Relaxed structures: Ti2AgAl3

Films of Ti2AgAl3 with (010) faces were cut to different thicknesses. Each has the bulk's composition, and bare surfaces. Indices refer to the conventional cell of the ordered crystal (Cmmm). On the tetragonal axes of the simpler crystal in which Ti and Ag aren't told apart, (010) is of the type {110}. The in-plane lattice was held at the bulk's, and all atoms relaxed.

Ti2AgAl3 (Cmmm), relaxed in r2SCAN (our DFT code):
{"group": "Cmmm", "cell": {"a": 3.955, "b": 12.418, "c": 3.919}, "sites": [["Ag", "2b", 0, 0.5, 0], ["Al", "2d", 0, 0, 0.5], ["Al", "4j", 0, 0.3297, 0.5], ["Ti", "4i", 0, 0.1659, 0]]}

Ti2AgAl3 (Cmmm), relaxed in PBEsol (our DFT code):
{"group": "Cmmm", "cell": {"a": 3.936, "b": 12.388, "c": 3.886}, "sites": [["Ag", "2b", 0, 0.5, 0], ["Al", "2d", 0, 0, 0.5], ["Al", "4j", 0, 0.3302, 0.5], ["Ti", "4i", 0, 0.166, 0]]}

Ti2AgAl3 (Cmmm), relaxed in r2SCAN+SOC (our DFT code):
{"group": "Cmmm", "cell": {"a": 3.954, "b": 12.417, "c": 3.919}, "sites": [["Ag", "2b", 0, 0.5, 0], ["Al", "2d", 0, 0, 0.5], ["Al", "4j", 0, 0.3298, 0.5], ["Ti", "4i", 0, 0.1659, 0]]}

Ti2AgAl3 (Cmmm), relaxed in LDA (CP2K):
{"group": "Cmmm", "cell": {"a": 3.89, "b": 12.275, "c": 3.843}, "sites": [["Ag", "2b", 0, 0.5, 0], ["Al", "2d", 0, 0, 0.5], ["Al", "4j", 0, 0.3301, 0.5], ["Ti", "4i", 0, 0.166, 0]]}

The (010) surface of Ti2AgAl3 (Cmmm), 6.2 Å film, relaxed in r2SCAN (our DFT code):
6
Lattice="3.955 0.0019 0 -0.0019 3.9185 0 0 0 17.2055" pbc="T T F"
Ti 1.978 0.001 6.548
Al -0.001 1.959 6.522
Ag 0 0 8.603
Al 1.977 1.96 8.603
Ti 1.978 0.001 10.657
Al -0.001 1.959 10.683

The (010) surface of Ti2AgAl3 (Cmmm), 6.2 Å film, relaxed in PBEsol (our DFT code):
6
Lattice="3.9361 0.0019 0 -0.0019 3.8858 0 0 0 17.2055" pbc="T T F"
Al -0.001 1.943 6.518
Ti 1.968 0.001 6.573
Ag 0 0 8.603
Al 1.967 1.944 8.603
Ti 1.968 0.001 10.632
Al -0.001 1.943 10.687

The (010) surface of Ti2AgAl3 (Cmmm), 6.2 Å film, relaxed in r2SCAN+SOC (our DFT code):
6
Lattice="3.9539 0.0019 0 -0.0019 3.9189 0 0 0 17.2055" pbc="T T F"
Ti 1.977 0.001 6.548
Al -0.001 1.959 6.523
Ag 0 0 8.603
Al 1.976 1.96 8.603
Ti 1.977 0.001 10.657
Al -0.001 1.959 10.682

The (010) surface of Ti2AgAl3 (Cmmm), 6.2 Å film, relaxed in LDA (CP2K):
6
Lattice="3.888 0.0019 0 -0.0019 3.8454 0 0 0 17.2055" pbc="T T F"
Al -0.001 1.923 6.533
Ti 1.944 0.001 6.595
Ag 0 0 8.603
Al 1.943 1.924 8.603
Ti 1.944 0.001 10.61
Al -0.001 1.923 10.673

The (010) surface of Ti2AgAl3 (Cmmm), 12.4 Å film, relaxed in r2SCAN (our DFT code):
12
Lattice="3.955 0.0019 0 -0.0019 3.9185 0 0 0 23.3996" pbc="T T F"
Ti 1.978 0.001 6.549
Al -0.001 1.959 6.511
Ag 0 0 8.572
Al 1.977 1.96 8.577
Ti 1.978 0.001 10.653
Al -0.001 1.959 10.702
Ti 0 0 12.747
Al 1.977 1.96 12.698
Ag 1.978 0.001 14.828
Al -0.001 1.959 14.823
Ti 0 0 16.851
Al 1.977 1.96 16.888

The (010) surface of Ti2AgAl3 (Cmmm), 12.4 Å film, relaxed in PBEsol (our DFT code):
12
Lattice="3.9361 0.0019 0 -0.0019 3.8858 0 0 0 23.3996" pbc="T T F"
Al -0.001 1.943 6.518
Ti 1.968 0.001 6.575
Ag 0 0 8.574
Al 1.967 1.944 8.587
Ti 1.968 0.001 10.656
Al -0.001 1.943 10.696
Ti 0 0 12.743
Al 1.967 1.944 12.703
Ag 1.968 0.001 14.825
Al -0.001 1.943 14.813
Ti 0 0 16.825
Al 1.967 1.944 16.882

The (010) surface of Ti2AgAl3 (Cmmm), 12.4 Å film, relaxed in r2SCAN+SOC (our DFT code):
12
Lattice="3.9539 0.0019 0 -0.0019 3.9189 0 0 0 23.3996" pbc="T T F"
Ti 1.977 0.001 6.55
Al -0.001 1.959 6.513
Ag 0 0 8.572
Al 1.976 1.96 8.577
Ti 1.977 0.001 10.653
Al -0.001 1.959 10.702
Ti 0 0 12.747
Al 1.976 1.96 12.698
Ag 1.977 0.001 14.828
Al -0.001 1.959 14.822
Ti 0 0 16.85
Al 1.976 1.96 16.887

The (010) surface of Ti2AgAl3 (Cmmm), 12.4 Å film, relaxed in LDA (CP2K):
12
Lattice="3.888 0.0019 0 -0.0019 3.8454 0 0 0 23.3996" pbc="T T F"
Ti 1.944 0.001 6.625
Al -0.001 1.923 6.561
Ag 0 0 8.604
Al 1.943 1.924 8.616
Ti 1.944 0.001 10.666
Al -0.001 1.923 10.707
Ti 0 0 12.734
Al 1.943 1.924 12.693
Ag 1.944 0.001 14.796
Al -0.001 1.923 14.784
Ti 0 0 16.775
Al 1.943 1.924 16.839

The (010) surface of Ti2AgAl3 (Cmmm), 18.6 Å film, relaxed in r2SCAN (our DFT code):
18
Lattice="3.955 0.0019 0 -0.0019 3.9185 0 0 0 29.5938" pbc="T T F"
Ti 1.978 0.001 6.545
Al -0.001 1.959 6.498
Ag 0 0 8.565
Al 1.977 1.96 8.567
Ti 1.978 0.001 10.65
Al -0.001 1.959 10.692
Ti 0 0 12.738
Al 1.977 1.96 12.681
Ag 1.978 0.001 14.797
Al -0.001 1.959 14.797
Ti 0 0 16.856
Al 1.977 1.96 16.913
Ti 1.978 0.001 18.944
Al -0.001 1.959 18.902
Ag 0 0 21.029
Al 1.977 1.96 21.027
Ti 1.978 0.001 23.049
Al -0.001 1.959 23.095

The (010) surface of Ti2AgAl3 (Cmmm), 18.6 Å film, relaxed in PBEsol (our DFT code):
18
Lattice="3.9361 0.0019 0 -0.0019 3.8858 0 0 0 29.5938" pbc="T T F"
Al -0.001 1.943 6.515
Ti 1.968 0.001 6.58
Ag 0 0 8.577
Al 1.967 1.944 8.586
Ti 1.968 0.001 10.662
Al -0.001 1.943 10.694
Ti 0 0 12.742
Al 1.967 1.944 12.693
Ag 1.968 0.001 14.797
Al -0.001 1.943 14.797
Ti 0 0 16.851
Al 1.967 1.944 16.9
Ti 1.968 0.001 18.931
Al -0.001 1.943 18.899
Ag 0 0 21.016
Al 1.967 1.944 21.008
Ti 1.968 0.001 23.013
Al -0.001 1.943 23.079

The (010) surface of Ti2AgAl3 (Cmmm), 18.6 Å film, relaxed in r2SCAN+SOC (our DFT code):
18
Lattice="3.9539 0.0019 0 -0.0019 3.9189 0 0 0 29.5938" pbc="T T F"
Ti 1.977 0.001 6.546
Al -0.001 1.959 6.5
Ag 0 0 8.565
Al 1.976 1.96 8.568
Ti 1.977 0.001 10.65
Al -0.001 1.959 10.692
Ti 0 0 12.738
Al 1.976 1.96 12.681
Ag 1.977 0.001 14.797
Al -0.001 1.959 14.797
Ti 0 0 16.855
Al 1.976 1.96 16.913
Ti 1.977 0.001 18.944
Al -0.001 1.959 18.902
Ag 0 0 21.028
Al 1.976 1.96 21.026
Ti 1.977 0.001 23.047
Al -0.001 1.959 23.093

The (010) surface of Ti2AgAl3 (Cmmm), 18.6 Å film, relaxed in LDA (CP2K):
18
Lattice="3.888 0.0019 0 -0.0019 3.8454 0 0 0 29.5938" pbc="T T F"
Al -0.001 1.923 6.587
Ti 1.944 0.001 6.66
Ag 0 0 8.636
Al 1.943 1.924 8.644
Ti 1.944 0.001 10.701
Al -0.001 1.923 10.734
Al 1.943 1.924 12.711
Ti 0 0 12.762
Ag 1.944 0.001 14.797
Al -0.001 1.923 14.797
Ti 0 0 16.831
Al 1.943 1.924 16.883
Ti 1.944 0.001 18.893
Al -0.001 1.923 18.86
Al 1.943 1.924 20.95
Ag 0 0 20.958
Ti 1.944 0.001 22.934
Al -0.001 1.923 23.007
